Tetragonal HfScCu from first principles

This crystal was modelled from HfTiCu (P4/nmm) by replacing Ti by Sc.

How was it computed?
Our DFT code relaxed the cell in r2SCAN, with our DFT code's soft PAW datasets, plane waves to 500 eV, Gaussian smearing of 0.1 eV. A copy was also relaxed with PBEsol (our DFT code).

Computing times, on virtual CPUs of a shared AMD EPYC server
Method | k-points | One run
r2SCAN (our DFT code) | 13×13×4 | 93 s on 1 CPU
PBEsol (our DFT code) | 13×13×4 | 43 s on 1 CPU
revTPSS (VASP) | 13×13×4 | not given
HSE06 (our DFT code) | 11×11×3 | 55 s on 6 CPUs
One run is the wall time to compute the 6-atom cell from scratch, at fixed geometry with those k-points, plus any analysis of its bands, orbitals and charges, which differs between methods.

The plasma energy is the unscreened one, from the bands' slopes on the Fermi surface, which was sampled on a fine grid of its own, and not on the k-mesh. It is not the plasmon's energy, which is shifted by transitions between bands. Among metals that have been measured, Drude fits to optical data mostly come within 10% of such values for simple and noble metals. They are up to about 40% lower for transition metals and their compounds, and lower still for strongly correlated ones. The mean over directions is a root mean square. Spin-orbit coupling can matter with Hf: in tests on metals with 5d elements, it lowered the plasma energy by 5% typically and 17% at most. The resistivity is only the part that phonons cause in a perfect, ordered crystal, by the Boltzmann equation with harmonic phonons and no thermal expansion. In tests, half of 74 compounds measured 1.1 to 2 times r2SCAN's value, or 1.2 to 2.1 times PBEsol's, in part from their defects. A quarter measured more, carbides often several times as much, and a few about a third less than was computed. Spin-orbit coupling is left out, and can matter with Hf: in tests with Ta, W, Re, Ir and Pt, leaving it out put the resistivity 4 to 36% low. With a mean free path under about 3 nm a real metal's resistivity begins to saturate. That is left out, and may be why PBEsol puts titanium's and vanadium's about 25% high. Vanadium's is 60% high in r2SCAN, which makes its coupling too strong. The mean over directions is the inverse of the mean conductivity, and is near a polycrystal's value.

Where are the atoms?
The crystal is tetragonal (P4/nmm). Its primitive cell in POSCAR format:
HfScCu
1.0
3.1659 0 0
0 3.1659 0
0 0 11.475
Sc Cu Hf
2 2 2
Direct
0.5 0 0.3889
0 0.5 0.6111
0.5 0 0.7595
0 0.5 0.2405
0.5 0 0.0912
0 0.5 0.9088

What is known of its stability?
At 0 K, r2SCAN finds no imaginary vibration in a supercell of 192 atoms.

What does the calculation predict?
Property | Method and value
Formation energy (eV/atom) | r2SCAN gives −0.133, PBEsol gives −0.130
Volume per atom (Å³) | r2SCAN gives 19.17, PBEsol gives 18.57
Resistivity from phonons at 300 K (mean over directions), in μΩ cm | r2SCAN gives 63.1, PBEsol gives 56.5
Drude plasma energy (mean over directions), in eV | r2SCAN gives 3.67, PBEsol gives 3.82

It has no band gap in r2SCAN, and the states at the Fermi level are mainly Sc d and Hf d. It has none in HSE06 either.